Computed properties of YMgGe (P63/mmc)

YMgGe was derived from YAuGe (P63mc) by replacing Au by Mg.

r2SCAN: meta-GGA DFT (our DFT code), gave the structure
PBEsol: plane-wave DFT (our DFT code), relaxed for itself
PET-OMat-S: machine-learned potential, relaxed for itself
PBE: plane-wave DFT (VASP), relaxed for itself

Computing times, on virtual CPUs of a shared Intel Xeon (Granite Rapids) server
Method | k-points | One run
r2SCAN (our DFT code) | 10×10×5 | 47 s on 1 CPU
r2SCAN (VASP) | 10×10×5 | not given
PBEsol (our DFT code) | 10×10×5 | 56 s on 1 CPU
PBE (VASP) | 10×10×5 | not given
r2SCAN+D3(BJ)-ATM+SOC (our DFT code) | 10×10×5 | 79 s on 4 CPUs
PET-OMat-S | n/a | under 1 s on 1 CPU
One run is the wall time to compute the 6-atom cell from scratch, at fixed geometry with those k-points, plus any analysis of its bands, orbitals and charges, which differs between methods.

A machine-learned potential finds that this structure, once disturbed, distorts and gains at least 85 meV per atom. The density of states is a broadened average over interpolated bands, and can be 20% or more from the value at the Fermi level itself.

Hexagonal, P63/mmc (No. 194), with a = 4.616 Å, c = 7.010 Å
Ge 2d (2/3, 1/3, 1/4)
Y 2a (0, 0, 0)
Mg 2c (1/3, 2/3, 1/4)

At 0 K, PBEsol finds no imaginary vibration at the zone centre, though PET-OMat-S finds it unstable, with imaginary vibration in a supercell of 48 atoms (down to 50i cm⁻¹).

Property | r2SCAN | PBEsol | PET-OMat-S | PBE
Formation energy (eV/atom) | −0.597 | −0.580 | −0.543 | −0.538
Volume per atom (Å³) | 21.56 | 20.99 | 21.82 | 21.81
Bulk modulus (GPa) | n/a | 69 | 62 | n/a
Density of states at E_F (states/eV per atom) | 0.46 | 0.46 | n/a | 0.48
Shear modulus (GPa) | n/a | 47 | 42 | n/a
Debye temperature from elasticity (K) | n/a | 368 | 353 | n/a
Highest phonon at Γ (cm⁻¹) | n/a | 309 | 304 | n/a

It has no band gap in r2SCAN, and the states at the Fermi level are mainly Y d.